Relaxed structures: RuCo6Cu5

One point defect at a time was put into RuCo6Cu5: Cu vacancy (next to 4 Co and 8 Cu); Cu vacancy (next to 5 Co and 7 Cu). The perfect cell has 48 atoms. Its lattice was held, and the atoms relaxed.

RuCo6Cu5 (Pm), spin-polarized, relaxed in r2SCAN:
{"group": "Pm", "cell": {"a": 4.397, "b": 2.503, "c": 12.434, "beta": 90.23}, "sites": [["Co", "1a", 0.3292, 0, 0.7523], ["Co", "1a", 0.3494, 0, 0.0781], ["Co", "1a", 0.6656, 0, 0.917], ["Co", "1b", 0.819, 0.5, 0.4175], ["Co", "1b", 0.8209, 0.5, 0.7556], ["Co", "1b", 0.8566, 0.5, 0.0786], ["Cu", "1a", 0.3205, 0, 0.4194], ["Cu", "1a", 0.6519, 0, 0.5859], ["Cu", "1b", 0.1493, 0.5, 0.5858], ["Cu", "1b", 0.1668, 0.5, 0.9151], ["Cu", "1b", 0.1846, 0.5, 0.2492], ["Ru", "1a", 0.6862, 0, 0.2457]]}

RuCo6Cu5 (Pm), spin-polarized, relaxed in PBEsol:
{"group": "Pm", "cell": {"a": 4.368, "b": 2.486, "c": 12.26, "beta": 90.35}, "sites": [["Co", "1a", 0.3325, 0, 0.7532], ["Co", "1a", 0.3431, 0, 0.0784], ["Co", "1a", 0.6658, 0, 0.916], ["Co", "1b", 0.8246, 0.5, 0.4155], ["Co", "1b", 0.8265, 0.5, 0.7557], ["Co", "1b", 0.8477, 0.5, 0.078], ["Cu", "1a", 0.323, 0, 0.4201], ["Cu", "1a", 0.6604, 0, 0.5855], ["Cu", "1b", 0.1556, 0.5, 0.587], ["Cu", "1b", 0.1673, 0.5, 0.9151], ["Cu", "1b", 0.1759, 0.5, 0.2483], ["Ru", "1a", 0.6776, 0, 0.2473]]}

A neutral Cu vacancy (next to 4 Co and 8 Cu) in RuCo6Cu5 (Pm), 48-atom cell, spin-polarized, relaxed in r2SCAN:
47
Lattice="-4.3974 5.0069 -0.0089 -4.3974 -5.0069 -0.0089 -4.3724 0 12.4251" pbc="T T T"
Co -5.862 -2.506 1.028
Cu -8.058 -1.25 1.048
Co -5.866 0.001 1.014
Co -1.465 0.003 1.037
Cu -8.056 1.252 1.044
Co -5.866 2.503 1.014
Cu -3.661 -1.253 1.057
Cu -3.664 1.252 1.061
Co -5.175 -1.25 3.043
Co -5.196 1.252 3.049
Co -5.175 3.754 3.043
Co -5.156 -3.755 3.051
Co -7.34 -2.5 3.079
Co -7.342 0.012 3.087
Co -2.943 -0.003 3.088
Co -7.342 2.492 3.087
Cu -5.91 -2.513 5.131
Cu -3.732 -1.308 5.142
Cu -8.13 -1.196 5.133
Cu -10.307 0.009 5.122
Cu -5.93 0.006 5.15
Cu -5.93 2.497 5.15
Cu -3.734 1.252 5.151
Cu -7.373 -2.495 7.191
Co -9.579 -1.252 7.21
Co -5.181 -1.251 7.219
Cu -7.385 0.009 7.19
Cu -2.976 -0.008 7.2
Co -9.572 1.252 7.165
Co -5.186 1.252 7.248
Cu -7.385 2.495 7.19
Cu -7.965 -3.755 9.312
Ru -5.753 -2.509 9.35
Cu -7.965 -1.256 9.318
Ru -10.151 0.006 9.341
Cu -7.962 1.252 9.315
Cu -7.965 3.76 9.318
Ru -5.765 -0.002 9.363
Ru -5.765 2.506 9.363
Co -9.4 -3.755 11.435
Co -7.234 -2.5 11.442
Co -9.404 -1.246 11.437
Co -11.631 -0.003 11.433
Co -9.405 1.252 11.44
Co -9.404 3.75 11.437
Co -7.232 0.002 11.455
Co -7.232 2.502 11.455

A neutral Cu vacancy (next to 4 Co and 8 Cu) in RuCo6Cu5 (Pm), 48-atom cell, spin-polarized, relaxed in PBEsol:
47
Lattice="-4.3677 4.9728 -0.0132 -4.3677 -4.9728 -0.0132 -4.3305 0 12.2466" pbc="T T T"
Co -5.821 -2.49 1.024
Cu -8.001 -1.242 1.027
Cu -3.633 -1.244 1.04
Co -5.827 -0.001 1.019
Co -1.453 0.003 1.037
Cu -8.001 1.243 1.014
Cu -3.633 1.243 1.038
Co -5.827 2.487 1.019
Co -5.085 -3.73 3.007
Co -7.266 -2.485 3.017
Co -5.113 -1.245 2.994
Co -7.281 0.027 3.021
Co -2.898 -0.001 3.03
Co -5.125 1.243 2.985
Co -7.281 2.459 3.021
Co -5.113 3.732 2.994
Cu -3.672 -1.287 5.049
Cu -8.039 -1.2 5.036
Cu -5.813 -2.497 5.067
Cu -10.181 0.01 5.054
Cu -5.847 0.008 5.063
Cu -3.672 1.243 5.053
Cu -5.847 2.478 5.063
Cu -7.306 -2.48 7.074
Co -9.485 -1.245 7.123
Co -5.117 -1.242 7.136
Cu -7.316 0.013 7.06
Cu -2.938 -0.006 7.087
Co -9.472 1.243 7.117
Co -5.124 1.243 7.149
Cu -7.316 2.473 7.06
Cu -7.939 -3.73 9.185
Ru -5.747 -2.487 9.199
Cu -7.94 -1.243 9.185
Ru -10.115 0 9.186
Ru -5.752 -0.001 9.207
Cu -7.939 1.243 9.183
Ru -5.752 2.487 9.207
Cu -7.94 3.73 9.185
Co -9.367 -3.73 11.273
Co -7.201 -2.485 11.275
Co -9.369 -1.244 11.277
Co -11.569 -0.001 11.262
Co -7.203 0 11.281
Co -9.368 1.243 11.278
Co -7.203 2.487 11.281
Co -9.369 3.731 11.277

A neutral Cu vacancy (next to 5 Co and 7 Cu) in RuCo6Cu5 (Pm), 48-atom cell, spin-polarized, relaxed in r2SCAN:
47
Lattice="-4.3974 5.0069 -0.0089 -4.3974 -5.0069 -0.0089 -4.3724 0 12.4251" pbc="T T T"
Co -5.866 -2.5 1.025
Co -5.867 0 0.991
Co -1.467 0 1.034
Co -5.866 2.5 1.025
Cu -3.666 -1.253 1.057
Cu -8.058 -1.248 1.053
Cu -8.058 1.248 1.053
Cu -3.666 1.253 1.057
Co -5.189 -3.748 3.038
Co -5.189 3.748 3.038
Co -7.343 -2.499 3.082
Co -5.188 -1.213 3.051
Co -7.337 0 3.104
Co -2.956 0 3.083
Co -5.188 1.213 3.051
Co -7.343 2.499 3.082
Cu -5.912 -2.464 5.137
Cu -8.114 -1.246 5.138
Cu -3.736 -1.24 5.139
Cu -10.307 0 5.127
Cu -8.114 1.246 5.138
Cu -3.736 1.24 5.139
Cu -5.912 2.464 5.137
Cu -7.367 -2.504 7.193
Co -9.566 -1.25 7.223
Co -5.178 -1.227 7.191
Cu -7.36 0 7.191
Cu -2.97 0 7.202
Co -9.566 1.25 7.223
Co -5.178 1.227 7.191
Cu -7.367 2.504 7.193
Cu -7.968 -3.753 9.313
Cu -7.968 -1.252 9.319
Ru -10.162 0 9.347
Cu -7.968 1.252 9.319
Cu -7.968 3.753 9.313
Ru -5.765 -2.498 9.356
Ru -5.758 0 9.373
Ru -5.765 2.498 9.356
Co -9.405 -3.753 11.441
Co -9.405 -1.251 11.429
Co -11.644 0 11.437
Co -9.405 1.251 11.429
Co -9.405 3.753 11.441
Co -7.24 -2.506 11.452
Co -7.236 0 11.452
Co -7.24 2.506 11.452

A neutral Cu vacancy (next to 5 Co and 7 Cu) in RuCo6Cu5 (Pm), 48-atom cell, spin-polarized, relaxed in PBEsol:
47
Lattice="-4.3677 4.9728 -0.0132 -4.3677 -4.9728 -0.0132 -4.3305 0 12.2466" pbc="T T T"
Co -5.822 -2.484 1.02
Cu -8 -1.24 1.028
Cu -3.635 -1.244 1.034
Co -5.823 0 1.011
Co -1.458 0 1.035
Cu -8 1.24 1.028
Cu -3.635 1.244 1.034
Co -5.822 2.484 1.02
Co -5.12 -3.727 2.991
Co -7.274 -2.486 3.017
Co -5.129 -1.233 2.993
Co -7.244 0 3.027
Co -2.925 0 3.03
Co -5.129 1.233 2.993
Co -7.274 2.486 3.017
Co -5.12 3.727 2.991
Cu -8.042 -1.24 5.033
Cu -10.215 0 5.05
Cu -8.042 1.24 5.033
Cu -5.849 -2.434 5.065
Cu -3.706 -1.228 5.057
Cu -3.706 1.228 5.057
Cu -5.849 2.434 5.065
Cu -7.274 0 7.041
Cu -7.295 -2.484 7.076
Co -9.47 -1.241 7.124
Co -5.111 -1.24 7.145
Cu -2.939 0 7.095
Co -9.47 1.241 7.124
Co -5.111 1.24 7.145
Cu -7.295 2.484 7.076
Cu -7.934 -3.729 9.19
Ru -5.74 -2.485 9.203
Cu -7.934 -1.242 9.182
Ru -10.113 0 9.19
Ru -5.748 0 9.202
Cu -7.934 1.242 9.182
Ru -5.74 2.485 9.203
Cu -7.934 3.729 9.19
Co -9.365 -3.731 11.279
Co -7.199 -2.487 11.277
Co -9.362 -1.244 11.272
Co -11.568 0 11.265
Co -7.2 0 11.277
Co -9.362 1.244 11.272
Co -7.199 2.487 11.277
Co -9.365 3.731 11.279
